Computed properties of Hg2Zn3S3Te2 (R3m)

This crystal was built from Cd2Zn3S3Te2 (R3m; itself made from ZnS by substitution) by replacing Cd by Hg.

Method
Structure relaxed by r2SCAN in our DFT code. Relaxed separately: PBEsol (our DFT code).

Computing times, on virtual CPUs of a shared AMD EPYC server
Method | k-points | One run
r2SCAN (our DFT code) | 7×7×7 | 2.5 min on 1 CPU
PBEsol (our DFT code) | 7×7×7 | 67 s on 1 CPU
revPBE0 (our DFT code) | 4×4×4 | 1.9 min on 2 CPUs
HSE06 (our DFT code) | 4×4×4 | 2.1 min on 2 CPUs
One run is the wall time to compute the 10-atom cell from scratch, at fixed geometry with those k-points, plus any analysis of its bands, orbitals and charges, which differs between methods. Semilocal runs correct the energies, forces and stresses of HSE06 (our DFT code) for a coarse k-mesh, and a single run's time leaves them out.

The formation energy's elemental references include the S8 molecule.

Structure
The crystal is trigonal (R3m). Its primitive cell in JSON:
{"lattice_angstrom": [[-4.1389, 0.0, 0.0], [2.0695, -3.5844, 0.0], [2.0695, 1.1948, 17.1899]], "species": ["S", "S", "S", "Zn", "Zn", "Zn", "Hg", "Hg", "Te", "Te"], "fractional": [[0.8315, 0.9158, 0.7473], [0.5575, 0.7788, 0.3363], [0.1102, 0.0551, 0.1653], [0.523, 0.2615, 0.7845], [0.7415, 0.8708, 0.6123], [0.4678, 0.7339, 0.2016], [0.9275, 0.4638, 0.3913], [0.013, 0.0065, 0.0195], [0.6253, 0.3127, 0.938], [0.0359, 0.518, 0.5539]]}

Properties
Formation energy (eV/atom): r2SCAN gives −0.491, PBEsol gives −0.383
Volume per atom (Å³): r2SCAN gives 25.50, PBEsol gives 24.90
Bulk modulus (GPa): PBEsol gives 56
Shear modulus (GPa): PBEsol gives 20

It has no band gap in r2SCAN. It has none in HSE06 either. revPBE0 typically makes a semiconductor's gap 0.6 eV too wide. The hybrid revPBE0 in our DFT code disagrees on the band gap, giving 0.60 eV.

Stability
At 0 K, r2SCAN finds a vibration that is very soft or unstable, though PBEsol in the program VASP finds no imaginary vibration at the zone centre.